Relaxed structures: Cu2Au2In3Sn

In Cu2Au2In3Sn, every Au atom was replaced by Co or Pd. Each began in the structure of Cu2Au2In3Sn, and the atoms and the lattice relaxed within its symmetry.

Cu2Au2In3Sn (Pmm2), relaxed in r2SCAN (VASP) (doubtful: the result may have an error that comes from the set-up or the analysis):
{"group": "Pmm2", "cell": {"a": 3.683, "b": 4.15, "c": 10.244}, "sites": [["Au", "1c", 0.5, 0, 0.9077], ["Au", "1d", 0.5, 0.5, 0.0947], ["Cu", "1a", 0, 0, 0.4273], ["Cu", "1b", 0, 0.5, 0.5705], ["In", "1a", 0, 0, 0.1616], ["In", "1b", 0, 0.5, 0.8339], ["In", "1c", 0.5, 0, 0.634], ["Sn", "1d", 0.5, 0.5, 0.3704]]}

Cu2Au2In3Sn (Pmm2), relaxed in PBEsol (VASP) (doubtful: the result may have an error that comes from the set-up or the analysis):
{"group": "Pmm2", "cell": {"a": 3.602, "b": 4.148, "c": 10.203}, "sites": [["Au", "1c", 0.5, 0, 0.9093], ["Au", "1d", 0.5, 0.5, 0.0923], ["Cu", "1a", 0, 0, 0.4276], ["Cu", "1b", 0, 0.5, 0.5708], ["In", "1a", 0, 0, 0.1617], ["In", "1b", 0, 0.5, 0.8347], ["In", "1c", 0.5, 0, 0.6356], ["Sn", "1d", 0.5, 0.5, 0.3681]]}

Cu2Co2In3Sn (Pmm2), spin-polarized, relaxed in PBEsol (VASP) (doubtful: the result may have an error that comes from the set-up or the analysis):
{"group": "Pmm2", "cell": {"a": 3.373, "b": 4.028, "c": 9.725}, "sites": [["Co", "1c", 0.5, 0, 0.9329], ["Co", "1d", 0.5, 0.5, 0.0701], ["Cu", "1a", 0, 0, 0.4266], ["Cu", "1b", 0, 0.5, 0.5715], ["In", "1a", 0, 0, 0.1411], ["In", "1b", 0, 0.5, 0.8565], ["In", "1c", 0.5, 0, 0.6603], ["Sn", "1d", 0.5, 0.5, 0.3409]]}

Cu2Pd2In3Sn (Pmm2), relaxed in PBEsol (VASP) (doubtful: the result may have an error that comes from the set-up or the analysis):
{"group": "Pmm2", "cell": {"a": 3.269, "b": 4.229, "c": 10.275}, "sites": [["Cu", "1a", 0, 0, 0.4299], ["Cu", "1b", 0, 0.5, 0.5712], ["In", "1a", 0, 0, 0.1464], ["In", "1b", 0, 0.5, 0.8482], ["In", "1c", 0.5, 0, 0.6485], ["Pd", "1c", 0.5, 0, 0.9133], ["Pd", "1d", 0.5, 0.5, 0.0893], ["Sn", "1d", 0.5, 0.5, 0.3532]]}

Cu2Co2In3Sn (Pmm2), held on the lattice of Cu2Au2In3Sn, spin-polarized, relaxed in r2SCAN (VASP) (doubtful: the result may have an error that comes from the set-up or the analysis):
{"group": "Pmm2", "cell": {"a": 3.684, "b": 4.15, "c": 10.241}, "sites": [["Co", "1c", 0.5, 0, 0.9422], ["Co", "1d", 0.5, 0.5, 0.0614], ["Cu", "1a", 0, 0, 0.4255], ["Cu", "1b", 0, 0.5, 0.5686], ["In", "1a", 0, 0, 0.1416], ["In", "1b", 0, 0.5, 0.8558], ["In", "1c", 0.5, 0, 0.6562], ["Sn", "1d", 0.5, 0.5, 0.3487]]}

Cu2Co2In3Sn (Pmm2), held on the lattice of Cu2Au2In3Sn, spin-polarized, relaxed in PBEsol (VASP) (doubtful: the result may have an error that comes from the set-up or the analysis):
{"group": "Pmm2", "cell": {"a": 3.601, "b": 4.149, "c": 10.203}, "sites": [["Co", "1c", 0.5, 0, 0.9428], ["Co", "1d", 0.5, 0.5, 0.0607], ["Cu", "1a", 0, 0, 0.426], ["Cu", "1b", 0, 0.5, 0.5696], ["In", "1a", 0, 0, 0.1395], ["In", "1b", 0, 0.5, 0.8591], ["In", "1c", 0.5, 0, 0.66], ["Sn", "1d", 0.5, 0.5, 0.3422]]}
